Relaxed structures: CrFe2Rh

In CrFe2Rh, every Rh atom was replaced by Co, Cu or Au. Each began in the structure of CrFe2Rh, and the atoms and the lattice relaxed within its symmetry.

CrFe2Co (I-4m2), spin-polarized, relaxed in BEEF-vdW (VASP) (doubtful):
{"group": "I-4m2", "cell": {"a": 3.537, "c": 7.349}, "sites": [["Co", "2c", 0, 0.5, 0.25], ["Cr", "2a", 0, 0, 0], ["Fe", "2b", 0, 0, 0.5], ["Fe", "2d", 0, 0.5, 0.75]]}

CrFe2Co (I-4m2), held on the lattice of CrFe2Rh, spin-polarized, relaxed in PBEsol (Quantum ESPRESSO) (doubtful):
{"group": "I-4m2", "cell": {"a": 3.606, "c": 7.315}, "sites": [["Co", "2c", 0, 0.5, 0.25], ["Cr", "2a", 0, 0, 0], ["Fe", "2b", 0, 0, 0.5], ["Fe", "2d", 0, 0.5, 0.75]]}

CrFe2Co (I-4m2), held on the lattice of CrFe2Rh, spin-polarized, relaxed in BEEF-vdW (VASP) (doubtful):
{"group": "I-4m2", "cell": {"a": 3.695, "c": 7.489}, "sites": [["Co", "2c", 0, 0.5, 0.25], ["Cr", "2a", 0, 0, 0], ["Fe", "2b", 0, 0, 0.5], ["Fe", "2d", 0, 0.5, 0.75]]}
